Relaxed structures: Ta3Al5

The amount of Si in Ta3Al5 was varied, by putting it in place of one Al atom (next to 8 Al and 4 Ta) in cells of 32, 16 and 8 atoms. In each cell the atoms and the lattice relaxed.

Si substituting for Al (next to 8 Al and 4 Ta) in Ta3Al5 (P4/mmm), 5% Si, relaxed in r2SCAN (VASP):
{"group": "I4/mmm", "cell": {"a": 7.889, "c": 16.54}, "sites": [["Al", "2b", 0, 0, 0.5], ["Al", "4c", 0, 0.5, 0], ["Al", "16n", 0, 0.2495, 0.1266], ["Al", "16n", 0, 0.2506, 0.3772], ["Si", "2a", 0, 0, 0], ["Ta", "4d", 0, 0.5, 0.25], ["Ta", "4e", 0, 0, 0.2529], ["Ta", "8f", 0.25, 0.25, 0.25], ["Ta", "8h", 0.2381, 0.2381, 0]]}

Si substituting for Al (next to 8 Al and 4 Ta) in Ta3Al5 (P4/mmm), 5% Si, relaxed in PBEsol (VASP):
{"group": "I4/mmm", "cell": {"a": 7.854, "c": 16.593}, "sites": [["Al", "2b", 0, 0, 0.5], ["Al", "4c", 0, 0.5, 0], ["Al", "16n", 0, 0.2492, 0.1272], ["Al", "16n", 0, 0.2508, 0.3769], ["Si", "2a", 0, 0, 0], ["Ta", "4d", 0, 0.5, 0.25], ["Ta", "4e", 0, 0, 0.2534], ["Ta", "8f", 0.25, 0.25, 0.25], ["Ta", "8h", 0.2367, 0.2367, 0]]}

Si substituting for Al (next to 8 Al and 4 Ta) in Ta3Al5 (P4/mmm), 5% Si, relaxed in PBE (CP2K):
{"group": "I4/mmm", "cell": {"a": 7.905, "c": 16.721}, "sites": [["Al", "2b", 0, 0, 0.5], ["Al", "4c", 0, 0.5, 0], ["Al", "16n", 0, 0.2495, 0.1271], ["Al", "16n", 0, 0.2505, 0.3769], ["Si", "2a", 0, 0, 0], ["Ta", "4d", 0, 0.5, 0.25], ["Ta", "4e", 0, 0, 0.2531], ["Ta", "8f", 0.25, 0.25, 0.25], ["Ta", "8h", 0.2375, 0.2375, 0]]}

Si substituting for Al (next to 8 Al and 4 Ta) in Ta3Al5 (P4/mmm), 10% Si, relaxed in r2SCAN (VASP):
{"group": "I4/mmm", "cell": {"a": 5.564, "c": 16.533}, "sites": [["Al", "2b", 0, 0, 0.5], ["Al", "16m", 0.2497, 0.2497, 0.1242], ["Si", "2a", 0, 0, 0], ["Ta", "4c", 0, 0.5, 0], ["Ta", "4d", 0, 0.5, 0.25], ["Ta", "4e", 0, 0, 0.2499]]}

Si substituting for Al (next to 8 Al and 4 Ta) in Ta3Al5 (P4/mmm), 10% Si, relaxed in PBEsol (VASP):
{"group": "I4/mmm", "cell": {"a": 5.539, "c": 16.584}, "sites": [["Al", "2b", 0, 0, 0.5], ["Al", "16m", 0.2496, 0.2496, 0.1245], ["Si", "2a", 0, 0, 0], ["Ta", "4c", 0, 0.5, 0], ["Ta", "4d", 0, 0.5, 0.25], ["Ta", "4e", 0, 0, 0.2499]]}

Si substituting for Al (next to 8 Al and 4 Ta) in Ta3Al5 (P4/mmm), 10% Si, relaxed in PBE (CP2K):
{"group": "I4/mmm", "cell": {"a": 5.578, "c": 16.703}, "sites": [["Al", "2b", 0, 0, 0.5], ["Al", "16m", 0.2499, 0.2499, 0.1246], ["Si", "2a", 0, 0, 0], ["Ta", "4c", 0, 0.5, 0], ["Ta", "4d", 0, 0.5, 0.25], ["Ta", "4e", 0, 0, 0.2498]]}

Si substituting for Al (next to 8 Al and 4 Ta) in Ta3Al5 (P4/mmm), 20% Si, relaxed in r2SCAN (VASP):
8
Lattice="3.9087 0 0 0 3.9087 0 0 0 8.3208" pbc="T T T"
Si 0 0 0
Ta 1.954 1.954 0
Al 1.954 0 2.069
Al 0 1.954 2.069
Ta 0 0 4.16
Ta 1.954 1.954 4.16
Al 1.954 0 6.252
Al 0 1.954 6.252

Si substituting for Al (next to 8 Al and 4 Ta) in Ta3Al5 (P4/mmm), 20% Si, relaxed in PBEsol (VASP):
8
Lattice="3.8925 0 0 0 3.8925 0 0 0 8.3378" pbc="T T T"
Si 0 0 0
Ta 1.946 1.946 0
Al 1.946 0 2.08
Al 0 1.946 2.08
Ta 0 0 4.169
Ta 1.946 1.946 4.169
Al 1.946 0 6.258
Al 0 1.946 6.258

Si substituting for Al (next to 8 Al and 4 Ta) in Ta3Al5 (P4/mmm), 20% Si, relaxed in PBE (ABINIT):
8
Lattice="3.927 0 0 0 3.927 0 0 0 8.3947" pbc="T T T"
Si 0 0 0
Ta 1.964 1.964 0
Al 1.964 0 2.094
Al 0 1.964 2.094
Ta 0 0 4.197
Ta 1.964 1.964 4.197
Al 1.964 0 6.301
Al 0 1.964 6.301
